Relaxed structures: PbZnSeTe

Hydrostatic pressure was applied to PbZnSeTe. The atoms and the lattice relaxed at each pressure.

PbZnSeTe (Fmmm), unstable to distortion according to a learned potential, relaxed in revPBE (SIESTA):
{"group": "Fmmm", "cell": {"a": 7.888, "b": 8.707, "c": 14.503}, "sites": [["Pb", "8g", 0.2232, 0, 0], ["Se", "8h", 0, 0.2158, 0.5], ["Te", "8i", 0, 0, 0.2149], ["Zn", "8f", 0.25, 0.25, 0.25]]}

PbZnSeTe (Fmmm), at 2 GPa, relaxed in PBEsol (GPAW):
{"group": "Fmmm", "cell": {"a": 7.357, "b": 8.928, "c": 11.83}, "sites": [["Pb", "8g", 0.2357, 0, 0], ["Se", "8h", 0, 0.2275, 0.5], ["Te", "8i", 0, 0, 0.2325], ["Zn", "8f", 0.25, 0.25, 0.25]]}

PbZnSeTe (Fmmm), at 2 GPa, relaxed in revPBE (SIESTA):
{"group": "Fmmm", "cell": {"a": 7.824, "b": 8.969, "c": 12.561}, "sites": [["Pb", "8g", 0.2365, 0, 0], ["Se", "8h", 0, 0.2311, 0.5], ["Te", "8i", 0, 0, 0.2341], ["Zn", "8f", 0.25, 0.25, 0.25]]}

PbZnSeTe (Fmmm), at 4 GPa, relaxed in PBEsol (GPAW):
{"group": "Fmmm", "cell": {"a": 7.293, "b": 8.999, "c": 11.314}, "sites": [["Pb", "8g", 0.2399, 0, 0], ["Se", "8h", 0, 0.2318, 0.5], ["Te", "8i", 0, 0, 0.2387], ["Zn", "8f", 0.25, 0.25, 0.25]]}

PbZnSeTe (Fmmm), at 4 GPa, relaxed in revPBE (SIESTA):
{"group": "Fmmm", "cell": {"a": 7.692, "b": 9.159, "c": 11.76}, "sites": [["Pb", "8g", 0.2404, 0, 0], ["Se", "8h", 0, 0.233, 0.5], ["Te", "8i", 0, 0, 0.2389], ["Zn", "8f", 0.25, 0.25, 0.25]]}

PbZnSeTe (Fmmm), at 6 GPa, relaxed in PBEsol (GPAW):
{"group": "Fmmm", "cell": {"a": 7.264, "b": 8.98, "c": 11.002}, "sites": [["Pb", "8g", 0.2431, 0, 0], ["Se", "8h", 0, 0.2368, 0.5], ["Te", "8i", 0, 0, 0.2447], ["Zn", "8f", 0.25, 0.25, 0.25]]}

PbZnSeTe (Fmmm), at 6 GPa, relaxed in revPBE (SIESTA):
{"group": "Fmmm", "cell": {"a": 7.59, "b": 9.206, "c": 11.39}, "sites": [["Pb", "8g", 0.2431, 0, 0], ["Se", "8h", 0, 0.2361, 0.5], ["Te", "8i", 0, 0, 0.2412], ["Zn", "8f", 0.25, 0.25, 0.25]]}
